Li2ZnSi2O6 (P2)

Li2ZnSi2O6 was derived from Li2ZnGe2O6 (P2; itself made from Li2Al2SiO6 by substitution) by replacing Ge by Si.

Method
The geometry is from PBE (VASP, 520 eV cutoff) under symmetry constraints. Single-point runs followed with the hybrid PBE0@PBE (GPAW). Values from the machine-learned potential MACE-MPA-0 follow a separate relaxation.

Computing times, on virtual CPUs of a shared server
Method | k-points | One run
PBE (VASP) | 6×4×6 | not given
r2SCAN (GPAW) | 6×4×6 | 18 min on 6 CPUs
PBE0@PBE (GPAW) | 3×3×3 | 5.1 min on 2 CPUs
MACE-MPA-0 | n/a | under 1 s on 1 CPU
One run is the wall time to compute the 11-atom cell from scratch, at fixed geometry with those k-points, plus any analysis of its bands, orbitals and charges, which differs between methods.

In PBE, the valence edge lies off the points of symmetry and was only roughly located, which at times puts the hole mass 10% or more off.

Structure
data_Li2ZnSi2O6
_symmetry_space_group_name_H-M 'P2'
_symmetry_Int_Tables_number 3
_cell_length_a 5.274
_cell_length_b 5.806
_cell_length_c 5.316
_cell_angle_alpha 90
_cell_angle_beta 119.33
_cell_angle_gamma 90
loop_
_atom_site_label
_atom_site_fract_x
_atom_site_fract_y
_atom_site_fract_z
Li1 0 0.8036 0
Li2 0 0.2593 0
O1 0.2288 0.3225 0.7667
O2 0.1545 0.6348 0.3518
O3 0.3383 0.0205 0.1464
Zn1 0.5 0.8291 0.5
Si1 0.5 0.1605 0
Si2 0 0.4919 0.5

Stability
At 0 K, MACE-MPA-0 finds it unstable, with imaginary vibration in a supercell of 44 atoms (down to 26i cm⁻¹). Local-orbital RPBE in the program SIESTA relaxes the crystal into a higher symmetry, or very nearly so.

Properties
Property | Method and value
Band gap (eV) | PBE gives 4.03, PBE0@PBE gives 6.61
Formation energy (eV/atom) | PBE gives −2.396, MACE-MPA-0 gives −2.524
Volume per atom (Å³) | PBE gives 12.90, MACE-MPA-0 gives 12.96
Bulk modulus (GPa) | MACE-MPA-0 gives 93
Harmonic-mean electron mass (m_e) | PBE gives 0.533
Harmonic-mean hole mass (m_e) | PBE gives 2.36

In PBE the gap is indirect; the valence edge is mainly O p.